Monoclinic Mo4ReS8Se2 from first principles

The starting structure is that of MoS2 (R3m), with 1/5 of the Mo replaced by Re and 1/5 of the S replaced by Se in one ordered arrangement.

r2SCAN+D3(BJ): meta-GGA DFT (our DFT code), gave the structure
HSE06+D3(BJ): hybrid DFT (our DFT code), at the r2SCAN+D3(BJ) geometry
rVV10: plane-wave DFT (our DFT code), relaxed for itself

Computing times, on virtual CPUs of a shared AMD EPYC server
Method | k-points | One run
r2SCAN+D3(BJ) (our DFT code) | 6×6×5 | 1.9 min on 2 CPUs
r2SCAN+D3(BJ) (GPAW) | 6×6×5 | not given
rVV10 (our DFT code) | 6×6×5 | 2.2 min on 1 CPU
TASK (VASP) | 6×6×5 | not given
r2SCAN+D3(BJ)+SOC (our DFT code) | 6×6×5 | 4 min on 8 CPUs
HSE06+D3(BJ) (our DFT code) | 6×6×5 | 2.2 min on 8 CPUs
HSE03 (our DFT code) | 6×6×5 | 1.7 min on 8 CPUs
One run is the wall time to compute the 15-atom cell from scratch, at fixed geometry with those k-points, plus any analysis of its bands, orbitals and charges, which differs between methods.

The formation energy's elemental references include the S8 molecule. HSE06+D3(BJ) tends to make a metal's bands too wide and its moments too large, so a GGA is often nearer to measurement. The density of states is a broadened average over interpolated bands, and can be 20% or more from the value at the Fermi level itself. A review of the runs doubts the density of states, as the average over energy may be far from the value at the Fermi level itself, and can even change the other way.

data_Mo4ReS8Se2
_symmetry_space_group_name_H-M 'Cm'
_symmetry_Int_Tables_number 8
_cell_length_a 5.545
_cell_length_b 16.012
_cell_length_c 6.472
_cell_angle_alpha 90
_cell_angle_beta 106.76
_cell_angle_gamma 90
loop_
_atom_site_label
_atom_site_fract_x
_atom_site_fract_y
_atom_site_fract_z
S1 0.0822 0.1006 0.7524
S2 0.2486 0.1005 0.249
S3 0.0808 0.2989 0.7498
S4 0.2496 0.2989 0.2517
Se1 0.5831 0 0.7351
Se2 0.7631 0 0.2657
Mo1 0.4968 0.1037 0.0009
Mo2 0.4963 0.2994 0.0008
Re1 0.0153 0 0.0003

Property | Method and value
Formation energy (eV/atom) | r2SCAN+D3(BJ) gives −0.876, rVV10 gives −0.775
Volume per atom (Å³) | r2SCAN+D3(BJ) gives 18.34, rVV10 gives 18.98
Bulk modulus (GPa) | rVV10 gives 45
Density of states within 0.4 eV of E_F (states/eV per atom) | r2SCAN+D3(BJ) gives 0.45, HSE06+D3(BJ) gives 0.33, rVV10 gives 0.49

It has no band gap in r2SCAN+D3(BJ), and the states at the Fermi level are mainly Mo d and Re d. It has none in HSE06+D3(BJ) or HSE03 either.

At 0 K, rVV10 finds no imaginary vibration at the zone centre.